Relaxed structures: Fe3NiP2

Films of Fe3NiP2 with (100) faces were cut to different thicknesses. Each has the bulk's composition, and bare surfaces. Indices refer to the conventional cell of the ordered crystal (Pmn21). The in-plane lattice was held at the bulk's, and all atoms relaxed.

The (100) surface of Fe3NiP2 (Pmn21), 3.5 Å film, spin-polarized, relaxed in PBEsol (VASP):
12
Lattice="5.5585 0 0 0 6.516 0 0 0 14.7521" pbc="T T F"
P 0.028 5.904 6.265
P 2.771 3.903 6.408
Ni 2.193 6.146 6.449
Fe 5.032 3.626 6.489
Fe 4.386 1.184 6.862
Fe 1.517 2.043 6.939
Fe 4.041 5.301 7.814
Fe 1.173 4.442 7.89
Fe 0.526 0.368 8.263
P 2.788 0.645 8.344
Ni 3.366 2.888 8.303
P 5.531 2.646 8.487

The (100) surface of Fe3NiP2 (Pmn21), 5.3 Å film, spin-polarized, relaxed in PBEsol (VASP):
18
Lattice="5.5585 0 0 0 6.516 0 0 0 16.5041" pbc="T T F"
P 2.819 3.888 6.306
P 5.487 5.914 6.366
Fe 5.054 3.74 6.503
Ni 2.161 5.963 6.536
Fe 4.301 1.195 6.816
Fe 1.589 2.093 6.802
Fe 0.588 0.306 8.252
P 2.72 0.723 8.252
P 5.5 2.461 8.252
Ni 3.367 3.044 8.252
Fe 1.176 4.39 8.252
Fe 4.104 5.395 8.252
Fe 4.301 1.195 9.688
Fe 1.589 2.093 9.702
Fe 5.054 3.74 10.001
Ni 2.161 5.963 9.968
P 5.487 5.914 10.138
P 2.819 3.888 10.198

The (100) surface of Fe3NiP2 (Pmn21), 7.0 Å film, spin-polarized, relaxed in PBEsol (VASP):
24
Lattice="5.5585 0 0 0 6.516 0 0 0 18.2562" pbc="T T F"
P 5.495 6.267 6.139
P 3.148 3.686 6.386
Fe 5.43 3.995 6.526
Ni 1.996 5.565 6.531
Fe 4.393 1.558 6.714
Fe 1.582 2.148 6.748
P 2.76 0.651 7.938
Fe 4.118 5.348 7.939
Fe 0.606 0.337 8.163
P 0 2.427 8.362
Ni 3.258 2.86 8.463
Fe 1.241 4.254 8.498
Fe 4.317 0.996 9.759
Ni 2.3 6.118 9.793
P 0 5.685 9.894
Fe 4.952 3.595 10.093
Fe 1.441 2.09 10.317
P 2.799 3.909 10.318
Fe 1.165 4.816 11.542
Fe 3.976 5.406 11.508
Fe 0.128 0.737 11.73
Ni 3.563 2.307 11.726
P 2.41 0.428 11.87
P 0.064 3.009 12.118
